Relaxed structures: Ru2Al3

In Ru2Al3, one Al atom in 15 (next to 6 Al and 8 Ru) was replaced by Zn or Hg. All runs used one cell of 25 atoms, in which the atoms and the lattice relaxed.

Zn substituting for Al (next to 6 Al and 8 Ru) in Ru2Al3 (I4/mmm), 1 in 15, relaxed in r2SCAN (VASP):
{"group": "I4/m", "cell": {"a": 6.896, "c": 14.222}, "sites": [["Al", "4e", 0, 0, 0.1933], ["Al", "8h", 0.0998, 0.2994, 0.5], ["Al", "16i", 0.0992, 0.2999, 0.3056], ["Ru", "4e", 0, 0, 0.3939], ["Ru", "16i", 0.1006, 0.3004, 0.1065], ["Zn", "2a", 0, 0, 0]]}

Zn substituting for Al (next to 6 Al and 8 Ru) in Ru2Al3 (I4/mmm), 1 in 15, relaxed in PBEsol (VASP):
{"group": "I4/m", "cell": {"a": 6.886, "c": 14.201}, "sites": [["Al", "4e", 0, 0, 0.1928], ["Al", "8h", 0.1001, 0.2996, 0.5], ["Al", "16i", 0.0992, 0.2998, 0.3059], ["Ru", "4e", 0, 0, 0.3942], ["Ru", "16i", 0.1005, 0.3003, 0.1061], ["Zn", "2a", 0, 0, 0]]}

Hg substituting for Al (next to 6 Al and 8 Ru) in Ru2Al3 (I4/mmm), 1 in 15, relaxed in r2SCAN (VASP):
{"group": "I4/m", "cell": {"a": 6.945, "c": 14.326}, "sites": [["Al", "4e", 0, 0, 0.1959], ["Al", "8h", 0.0962, 0.2958, 0.5], ["Al", "16i", 0.1002, 0.3001, 0.3048], ["Hg", "2a", 0, 0, 0], ["Ru", "4e", 0, 0, 0.3924], ["Ru", "16i", 0.1019, 0.3038, 0.109]]}

Hg substituting for Al (next to 6 Al and 8 Ru) in Ru2Al3 (I4/mmm), 1 in 15, relaxed in PBEsol (VASP):
{"group": "I4/m", "cell": {"a": 6.934, "c": 14.301}, "sites": [["Al", "4e", 0, 0, 0.1953], ["Al", "8h", 0.0969, 0.2963, 0.5], ["Al", "16i", 0.1002, 0.2999, 0.3051], ["Hg", "2a", 0, 0, 0], ["Ru", "4e", 0, 0, 0.3928], ["Ru", "16i", 0.1018, 0.3037, 0.1085]]}
